Crystal record: SrS2O (Aea2)

SrS2O was modelled from SrS3 (Aea2) by replacing 33.3% of the S by O in an ordered pattern.

How was it computed?
The geometry is from r2SCAN (VASP, 520 eV cutoff) under symmetry constraints. Single-point runs followed with the hybrid HSE06 (VASP). Values from PBEsol (VASP) follow a separate relaxation.

Computing times, on virtual CPUs of a shared Intel Xeon server
Method | k-points | One run
r2SCAN (VASP) | 4×5×5 | 4.1 min on 1 CPU
PBEsol (VASP) | 4×5×5 | 98 s on 1 CPU
LAK (VASP) | 4×5×5 | 2.4 min on 2 CPUs
MS1 (VASP) | 4×5×5 | 8.3 min on 1 CPU
DSH (VASP) | 2×3×3 | 1.9 min on 4 CPUs
HSE06 (VASP) | 3×4×4 | 2.5 min on 16 CPUs
One run is the wall time to compute the 8-atom cell from scratch, at fixed geometry with those k-points, plus any analysis of its bands, orbitals and charges, which differs between methods. One run of DSH (VASP) leaves out the run for its permittivity. Semilocal runs correct the energies, forces and stresses of HSE06 (VASP) for a coarse k-mesh, and a single run's time leaves them out.

The cell's proportions changed by 31% as it relaxed. A machine-learned potential finds that this structure, once disturbed, distorts and gains at least 315 meV per atom. The formation energy's elemental references include the S8 molecule. The HSE06 k-mesh is coarse, which can put its gap about 0.05 eV off.

Where are the atoms?
The crystal is orthorhombic (Aea2). Its primitive cell in extended XYZ format, in Å:
8
Lattice="-7.7819 0 0 0 -3.8229 3.1188 0 3.8229 3.1188" pbc="T T T"
O 0 0 2.883
O -3.891 0 6.002
S -1.032 -0.99 3.858
S -6.75 0.99 3.858
S -2.859 2.833 3.858
S -4.923 -2.833 3.858
Sr 0 0 0.304
Sr -3.891 0 3.422

Sr has 1 O at 2.58 and 6 S at 3.04 to 3.06 Å.

What does the calculation predict?
Property | r2SCAN | HSE06 | PBEsol
Band gap (eV) | 1.48 | 2.49 | 1.03
Formation energy (eV/atom) | −1.228 | n/a | −1.122
Volume per atom (Å³) | 23.20 | n/a | 22.44
Harmonic-mean electron mass (m_e) | 0.926 | 0.918 | 0.857
Harmonic-mean hole mass (m_e) | n/a | 1.00 | n/a

In r2SCAN the gap is direct; the valence edge is mainly S p and O p. The hybrid DSH in the program VASP disagrees on the band gap, giving 3.31 eV.

What is known of its stability?
At 0 K, r2SCAN finds it unstable against strain.